Computed properties of Ba3ZrOsO7 (I4mm)

Ba3ZrOsO7 was derived from Sr3ZrRuO7 (I4mm; itself made from Sr3Ru2O7 by substitution) by replacing Ru by Os, then replacing Sr by Ba.

Method
The DFT code relaxed the cell in PBEsol, with the DFT code's soft PAW datasets, plane waves to 420 eV, Gaussian smearing of 0.1 eV. That geometry also served for the hybrid HSE06 and r2SCAN+rVV10. A copy was also relaxed with the machine-learned potential SevenNet-0.

Computing times, on virtual CPUs of a shared Intel Xeon (Granite Rapids) server
Method | k-points | One run
PBEsol | 8×8×8 | 3.3 min on 2 CPUs
r2SCAN+rVV10 | 8×8×8 | 5.3 min on 2 CPUs
HSE06 | 5×5×5 | 3.7 min on 16 CPUs
SevenNet-0 | n/a | under 1 s on 1 CPU
One run is the wall time to compute the 12-atom cell from scratch, at fixed geometry with those k-points, plus any analysis of its bands, orbitals and charges, which differs between methods.

The density of states is a broadened average over interpolated bands, and can be 20% or more from the value at the Fermi level itself. The spins were started parallel, and another order may lie lower.

Structure
The crystal is tetragonal (I4mm). Its primitive cell in extended XYZ format, in Å:
12
Lattice="0 -4.0649 0 -4.0649 0 0 2.0324 -2.0324 -10.7654" pbc="T T T"
O -2.032 -4.065 -2.051
O 0 -2.032 -2.051
O 0 -2.032 -8.699
O -2.032 -4.065 -8.699
O 0 -4.065 -4.177
O -2.032 -2.032 -10.707
O -2.032 -2.032 -6.654
Ba 0 -4.065 -10.699
Ba 0 -4.065 -6.818
Ba -2.032 -2.032 -4.052
Zr 0 -4.065 -2.07
Os -2.032 -2.032 -8.682

Properties
Property | Method and value
Formation energy (eV/atom) | PBEsol gives −2.608, SevenNet-0 gives −2.520
Spin moment per atom (μB) | PBEsol gives 0.02, HSE06 gives 0.17, r2SCAN+rVV10 gives 0.16
Volume per atom (Å³) | PBEsol gives 14.82, SevenNet-0 gives 15.89
Bulk modulus (GPa) | SevenNet-0 gives 109
Density of states within 0.4 eV of E_F (states/eV per atom) | PBEsol gives 0.29, r2SCAN+rVV10 gives 0.18

It has no band gap in PBEsol, and the states at the Fermi level are mainly Os d and O p.

Stability
At 0 K, SevenNet-0 finds no imaginary vibration in a supercell of 48 atoms.